Relaxed structures: NaAuCl2

Hydrostatic pressure was applied to NaAuCl2. The atoms and the lattice relaxed at each pressure.

NaAuCl2 (Amm2), unstable to distortion according to a learned potential, relaxed in PBEsol (VASP):
{"group": "Amm2", "cell": {"a": 3.851, "b": 3.623, "c": 12.302}, "sites": [["Au", "2b", 0.5, 0, 0.3609], ["Cl", "2a", 0, 0, 0.8941], ["Cl", "2b", 0.5, 0, 0.1505], ["Na", "2a", 0, 0, 0.5945]]}

NaAuCl2 (Amm2), at 1 GPa, relaxed in PBEsol (VASP) (doubtful):
{"group": "Amm2", "cell": {"a": 3.876, "b": 3.593, "c": 11.902}, "sites": [["Au", "2b", 0.5, 0, 0.3646], ["Cl", "2a", 0, 0, 0.8903], ["Cl", "2b", 0.5, 0, 0.1465], ["Na", "2a", 0, 0, 0.5985]]}

NaAuCl2 (Amm2), at 2 GPa, relaxed in PBEsol (VASP) (doubtful):
{"group": "Amm2", "cell": {"a": 3.939, "b": 3.551, "c": 11.396}, "sites": [["Au", "2b", 0.5, 0, 0.3686], ["Cl", "2a", 0, 0, 0.8846], ["Cl", "2b", 0.5, 0, 0.1397], ["Na", "2a", 0, 0, 0.6071]]}

NaAuCl2 (Amm2), at 3 GPa, relaxed in PBEsol (VASP) (doubtful):
{"group": "Amm2", "cell": {"a": 3.979, "b": 3.51, "c": 11.088}, "sites": [["Au", "2b", 0.5, 0, 0.3709], ["Cl", "2a", 0, 0, 0.8819], ["Cl", "2b", 0.5, 0, 0.1353], ["Na", "2a", 0, 0, 0.6119]]}
